Relaxed structures: Ni5Co2SiGe3

Shear strain was applied to Ni5Co2SiGe3 between [1-100] and [11-20]. The strain is the decrease of the right angle between them, in hundredths of a radian. Only the atoms relaxed in the strained cells.

Ni5Co2SiGe3 (P3m1), +1.8% shear strain between [1-100] and [11-20], relaxed in r2SCAN (VASP):
11
Lattice="3.4026 1.9848 0 -3.3674 1.9239 0 0 0 9.8848" pbc="T T T"
Si -1.111 1.943 0.009
Ni 0.036 3.904 1.166
Ni -1.11 1.952 2.328
Ge 1.147 1.984 2.46
Ni 0 0.007 3.66
Co 1.144 1.956 4.892
Ge -1.113 1.925 5.029
Co 3.402 1.985 6.204
Ge 1.147 1.976 7.365
Ni -1.11 1.944 7.591
Ni 0.035 3.896 8.72

Ni5Co2SiGe3 (P3m1), +1.8% shear strain between [1-100] and [11-20], relaxed in PBEsol (VASP):
11
Lattice="3.3985 1.9824 0 -3.3634 1.9216 0 0 0 9.8259" pbc="T T T"
Si -1.109 1.944 0.012
Ni -3.363 1.921 1.167
Ni -1.108 1.951 2.34
Ge 1.146 1.983 2.417
Ni 0 0.006 3.646
Co 1.143 1.954 4.859
Ge -1.111 1.922 4.994
Co 0.035 3.902 6.162
Ge 1.145 1.972 7.336
Ni -1.109 1.94 7.534
Ni 0.034 3.89 8.665

Ni5Co2SiGe3 (P3m1), +3.6% shear strain between [1-100] and [11-20], relaxed in r2SCAN (VASP):
11
Lattice="3.4202 2.0152 0 -3.3498 1.8934 0 0 0 9.8848" pbc="T T T"
Si -1.093 1.932 0.009
Ni 0.071 3.897 1.165
Ni -1.09 1.948 2.328
Ge 1.168 2.012 2.46
Ni 0 0.014 3.66
Co 1.159 1.96 4.892
Ge -1.099 1.897 5.029
Co 0 0 6.204
Ge 1.166 1.998 7.365
Ni -1.092 1.935 7.592
Ni 0.069 3.884 8.72

Ni5Co2SiGe3 (P3m1), +3.6% shear strain between [1-100] and [11-20], relaxed in PBEsol (VASP):
11
Lattice="3.4161 2.0129 0 -3.3458 1.8912 0 0 0 9.8259" pbc="T T T"
Si -1.092 1.935 0.012
Ni 0.071 3.902 1.166
Ni -1.089 1.948 2.34
Ge 1.166 2.012 2.416
Ni 0 0.011 3.646
Co 1.158 1.956 4.858
Ge -1.096 1.893 4.994
Co 0.07 3.9 6.162
Ge 1.164 1.992 7.336
Ni -1.091 1.928 7.534
Ni 0.068 3.877 8.665

Ni5Co2SiGe3 (P3m1), +5.4% shear strain between [1-100] and [11-20], relaxed in r2SCAN (VASP):
11
Lattice="3.4377 2.0457 0 -3.3322 1.8629 0 0 0 9.8848" pbc="T T T"
Si -1.077 1.922 0.009
Ni 0.107 3.895 1.164
Ni -1.069 1.947 2.328
Ge 1.19 2.043 2.459
Ni 0 0.022 3.661
Co 1.172 1.962 4.89
Ge -1.086 1.868 5.03
Co 0.105 3.908 6.204
Ge 1.186 2.017 7.364
Ni -1.072 1.922 7.593
Ni 0.102 3.869 8.721

Ni5Co2SiGe3 (P3m1), +5.4% shear strain between [1-100] and [11-20], relaxed in PBEsol (VASP):
11
Lattice="3.4337 2.0433 0 -3.3283 1.8607 0 0 0 9.8259" pbc="T T T"
Si -1.075 1.927 0.012
Ni 0.108 3.902 1.166
Ni -1.067 1.947 2.341
Ge 1.188 2.043 2.415
Ni 0 0.016 3.646
Co 1.171 1.959 4.856
Ge -1.084 1.864 4.994
Co 0.105 3.898 6.162
Ge 1.184 2.011 7.335
Ni -1.072 1.915 7.535
Ni 0.1 3.863 8.666
